Crystal record: ZrCoAl (Amm2)

The starting structure is Materials Project mp-1215357.

VASP relaxed the atoms and the lattice in PBE, with PBE PAW potentials (Al, Co, Zr_sv), a 520 eV cutoff, Gaussian smearing of 0.1 eV and 3×6×6 k-points along the computed cell's own vectors. The spins are collinear and spin–orbit coupling is left out, so no moment has an orbital part. An atom's moment is the part within a sphere round it, so the atoms' moments needn't add up to the cell's.

Computing times, on virtual CPUs of a shared server
Method | k-points | Work | Runs | Total CPU time
PBE (VASP) | 3×6×6 | 1 cell of 12 atoms, relaxed | 6 | 5.7 h
A total includes any relaxation, mostly from another method's geometry, and further runs for band edges, spin states, other properties or references, whose cells and meshes can differ.

The PBE formation energy is against the pure elements, each relaxed by the same method, and has no fitted corrections. In a test on known compounds, such values lay typically 0.05 eV per atom from measured enthalpies, and over 0.18 in one case of ten. It doesn't show whether the crystal is stable against other compounds.

The crystal is orthorhombic, Amm2 (No. 38), with a = 8.116 Å, b = 5.190 Å, c = 8.834 Å. These and the sites are of the conventional cell, and the computed one has 12 atoms.

Element | Site | Position | Spin moment in PBE (μB)
Al | 4c | 0.2368, 0, 0.0068 | 0.00
Al | 4e | 1/2, 0.2442, 0.4103 | 0.00
Co | 2b | 1/2, 0, 0.1672 | 0.00
Co | 4d | 0, 0.2578, 0.0875 | 0.00
Co | 2a | 0, 0, 0.8327 | 0.00
Zr | 4c | 0.2883, 0, 0.6656 | 0.00
Zr | 4c | 0.1739, 0, 0.3307 | 0.00

Net spin moment of the 12-atom cell: PBE gives 0.00 μB
Formation energy: PBE gives −0.489 eV/atom
Volume: PBE gives 15.51 Å³ per atom

In PBE the state given has no atom with a moment of 0.1 μB or more, and no gap or one of under 0.1 eV. Its spins started with sizes of 2.5 μB on Co. The crystal was first relaxed from a start with parallel spins, and two other patterns of signs were then tried at that geometry. Both ended with much the same moments as the first. An order that wasn't tried may lie lower. The relaxation kept the symmetry of the atoms and their starting spins. Any distortions of under 0.02 Å were then averaged out.